Computed properties of MnRu4Al3 (P4/mmm)

This crystal was derived from MnFe4Al3 (P4/mmm) by replacing Fe by Ru.

The geometry is from PBEsol (VASP, 500 eV cutoff) under symmetry constraints. Values from the machine-learned potential PET-OMat-S follow a separate relaxation.

Computing times, on virtual CPUs of a shared AMD EPYC server
Method | k-points | One run
PBEsol (VASP) | 12×12×3 | not given
TM (VASP) | 12×12×3 | not given
MS2 (GPAW) | 12×12×3 | 3.6 min on 8 CPUs
PET-OMat-S | n/a | under 1 s on 1 CPU
PBEsol+DMFT (w2dynamics) | 12×12×4 | not given
One run is the wall time to compute the 8-atom cell from scratch, at fixed geometry with those k-points, plus any analysis of its bands, orbitals and charges, which differs between methods. DMFT's k-points and times are for primitive cells, which can have fewer atoms, and one run covers its bands and all the iterations of its loop.

The formation energy's elemental references include antiferromagnetic fcc Mn. The anisotropy is the energy with the spins across an axis, as a mean over such directions, less that with them along it. Here that axis is the crystal's main axis of symmetry. It is the spin-orbit part alone, with no dipolar or shape energy, for a perfectly ordered crystal at 0 K, from the magnetic force theorem on a finer k-mesh than the one listed (in the first method, 22×22×6). In tests on 17 metals, PBEsol gave the measured sign for 16, but came within a factor of two for only 10. Bulk MnRu4Al3 was computed with parallel spins. At its relaxed geometry under PBEsol, one antiparallel start ends within 15 meV per magnetic atom, so the true order is left open.

{"space_group": "P4/mmm (No. 123)", "abc_angstrom": [2.958, 2.958, 11.925], "angles": [90, 90, 90], "sites": [["Al", "1b", 0, 0, 0.5], ["Al", "2g", 0, 0, 0.2514], ["Mn", "1a", 0, 0, 0], ["Ru", "2h", 0.5, 0.5, 0.1207], ["Ru", "2h", 0.5, 0.5, 0.3739]]}

At 0 K, PBEsol in our DFT code finds no imaginary vibration at the zone centre.

Method | Formation energy (eV/atom) | Spin moment per atom (μB) | Volume per atom (Å³) | Magnetocrystalline anisotropy (positive for an easy axis), in meV/atom
PBEsol | −0.477 | 0.30 | 13.04 | −0.005
PET-OMat-S | −0.497 | n/a | 13.44 | n/a

It has no band gap in PBEsol, and the states at the Fermi level are mainly Ru d. r2SCAN in our DFT code has no result, as it relaxes the parent to another structure. The hybrid HSE06 in our DFT code has no result, as its electronic state failed the program's own checks. Dynamical mean-field theory (PBEsol+DMFT in w2dynamics; U = 6 eV and J = 0.76 eV on Mn d; U = 4.7 eV and J = 0.62 eV on Ru d) describes the paramagnet at 600 K. Such results depend on U and J. The paramagnet is a metal whose carriers scatter off the localised d electrons of Mn, so no mass enhancement is given. It has unscreened d moments of up to 2.7 μB.